Relaxed structures: CuInAl

A uniaxial stress strained CuInAl along [100]. Positive strain is tensile. Indices refer to the conventional cell of the ordered crystal (Amm2). On the tetragonal axes of the simpler crystal in which Al and In aren't told apart, [100] is of the type <110>. The atoms and the rest of the lattice relaxed, so that the only stress is the imposed one.

CuInAl (Amm2), +0.5% uniaxial strain along [100], relaxed in PBE (GPAW):
{"group": "Amm2", "cell": {"a": 9.094, "b": 5.126, "c": 9.103}, "sites": [["Al", "2a", 0, 0, 0.5782], ["Al", "2b", 0.5, 0, 0.0839], ["Al", "4c", 0.1512, 0, 0.2497], ["Cu", "8f", 0.2434, 0.2499, 0.0072], ["In", "2a", 0, 0, 0.8992], ["In", "2b", 0.5, 0, 0.4045], ["In", "4c", 0.3331, 0, 0.753]]}

CuInAl (Amm2), +1% uniaxial strain along [100], relaxed in PBE (GPAW):
{"group": "Amm2", "cell": {"a": 9.139, "b": 5.117, "c": 9.089}, "sites": [["Al", "2a", 0, 0, 0.5781], ["Al", "2b", 0.5, 0, 0.0839], ["Al", "4c", 0.1508, 0, 0.2498], ["Cu", "8f", 0.243, 0.2499, 0.0071], ["In", "2a", 0, 0, 0.8992], ["In", "2b", 0.5, 0, 0.4049], ["In", "4c", 0.3335, 0, 0.753]]}

CuInAl (Amm2), +1.5% uniaxial strain along [100], relaxed in PBE (GPAW):
{"group": "Amm2", "cell": {"a": 9.184, "b": 5.107, "c": 9.074}, "sites": [["Al", "2a", 0, 0, 0.5782], ["Al", "2b", 0.5, 0, 0.0836], ["Al", "4c", 0.1503, 0, 0.2498], ["Cu", "8f", 0.2427, 0.25, 0.007], ["In", "2a", 0, 0, 0.8993], ["In", "2b", 0.5, 0, 0.4053], ["In", "4c", 0.3339, 0, 0.753]]}

CuInAl (Amm2), +1.5% uniaxial strain along [100], other dimensions held, relaxed in PBE (GPAW):
{"group": "Amm2", "cell": {"a": 9.184, "b": 5.14, "c": 9.11}, "sites": [["Al", "2a", 0, 0, 0.5777], ["Al", "2b", 0.5, 0, 0.0834], ["Al", "4c", 0.1505, 0, 0.2498], ["Cu", "8f", 0.2427, 0.2499, 0.0072], ["In", "2a", 0, 0, 0.8994], ["In", "2b", 0.5, 0, 0.4051], ["In", "4c", 0.3332, 0, 0.7531]]}
